Relaxed structures: CuVO3

Biaxial strain was applied to CuVO3 in the (111) plane. Positive strain is tensile. The atoms and the rest of the lattice relaxed, so that the only stress is the imposed one.

CuVO3 (Im-3), unstable to distortion according to a learned potential, relaxed in PBEsol (GPAW):
{"group": "Im-3", "cell": {"a": 7.211}, "sites": [["Cu", "2a", 0, 0, 0], ["Cu", "6b", 0, 0, 0.5], ["O", "24g", 0, 0.3021, 0.1843], ["V", "8c", 0.25, 0.25, 0.25]]}

CuVO3 (Im-3), -0.8% biaxial strain in the (111) plane, relaxed in r2SCAN (VASP):
{"group": "R-3", "cell": {"a": 10.119, "c": 6.297}, "sites": [["Cu", "3a", 0, 0, 0], ["Cu", "9e", 0, 0.5, 0], ["O", "18f", 0.0226, 0.1624, 0.675], ["O", "18f", 0.0394, 0.263, 0.0776], ["V", "3b", 0, 0, 0.5], ["V", "9d", 0, 0.5, 0.5]]}

CuVO3 (Im-3), -0.8% biaxial strain in the (111) plane, relaxed in PBEsol (GPAW):
{"group": "R-3", "cell": {"a": 10.116, "c": 6.299}, "sites": [["Cu", "3a", 0, 0, 0], ["Cu", "9e", 0, 0.5, 0], ["O", "18f", 0.0222, 0.86, 0.6754], ["O", "18f", 0.0398, 0.777, 0.0782], ["V", "3b", 0, 0, 0.5], ["V", "9d", 0, 0.5, 0.5]]}

CuVO3 (Im-3), +0.8% biaxial strain in the (111) plane, relaxed in r2SCAN (VASP):
{"group": "R-3", "cell": {"a": 10.282, "c": 6.197}, "sites": [["Cu", "3a", 0, 0, 0], ["Cu", "9e", 0, 0.5, 0], ["O", "18f", 0.023, 0.8606, 0.6756], ["O", "18f", 0.0385, 0.7754, 0.0782], ["V", "3b", 0, 0, 0.5], ["V", "9d", 0, 0.5, 0.5]]}

CuVO3 (Im-3), +0.8% biaxial strain in the (111) plane, relaxed in PBEsol (GPAW):
{"group": "R-3", "cell": {"a": 10.279, "c": 6.192}, "sites": [["Cu", "3a", 0, 0, 0], ["Cu", "9e", 0, 0.5, 0], ["O", "18f", 0.0223, 0.8602, 0.676], ["O", "18f", 0.0387, 0.7759, 0.0789], ["V", "3b", 0, 0, 0.5], ["V", "9d", 0, 0.5, 0.5]]}

CuVO3 (Im-3), +1.6% biaxial strain in the (111) plane, relaxed in r2SCAN (VASP):
{"group": "R-3", "cell": {"a": 10.364, "c": 6.148}, "sites": [["Cu", "3a", 0, 0, 0], ["Cu", "9e", 0, 0.5, 0], ["O", "18f", 0.0233, 0.861, 0.6759], ["O", "18f", 0.0381, 0.775, 0.0785], ["V", "3b", 0, 0, 0.5], ["V", "9d", 0, 0.5, 0.5]]}

CuVO3 (Im-3), +1.6% biaxial strain in the (111) plane, relaxed in PBEsol (GPAW):
{"group": "R-3", "cell": {"a": 10.361, "c": 6.139}, "sites": [["Cu", "3a", 0, 0, 0], ["Cu", "9e", 0, 0.5, 0], ["O", "18f", 0.0225, 0.8604, 0.6764], ["O", "18f", 0.0382, 0.7754, 0.0793], ["V", "3b", 0, 0, 0.5], ["V", "9d", 0, 0.5, 0.5]]}

CuVO3 (Im-3), +1.6% biaxial strain in the (111) plane, other dimensions held, relaxed in r2SCAN (VASP):
{"group": "R-3", "cell": {"a": 10.364, "c": 6.247}, "sites": [["Cu", "3a", 0, 0, 0], ["Cu", "9e", 0, 0.5, 0], ["O", "18f", 0.0236, 0.8611, 0.6754], ["O", "18f", 0.0384, 0.7751, 0.0776], ["V", "3b", 0, 0, 0.5], ["V", "9d", 0, 0.5, 0.5]]}

CuVO3 (Im-3), +1.6% biaxial strain in the (111) plane, other dimensions held, relaxed in PBEsol (GPAW):
{"group": "R-3", "cell": {"a": 10.361, "c": 6.245}, "sites": [["Cu", "3a", 0, 0, 0], ["Cu", "9e", 0, 0.5, 0], ["O", "18f", 0.0227, 0.8605, 0.6759], ["O", "18f", 0.0387, 0.7757, 0.0785], ["V", "3b", 0, 0, 0.5], ["V", "9d", 0, 0.5, 0.5]]}
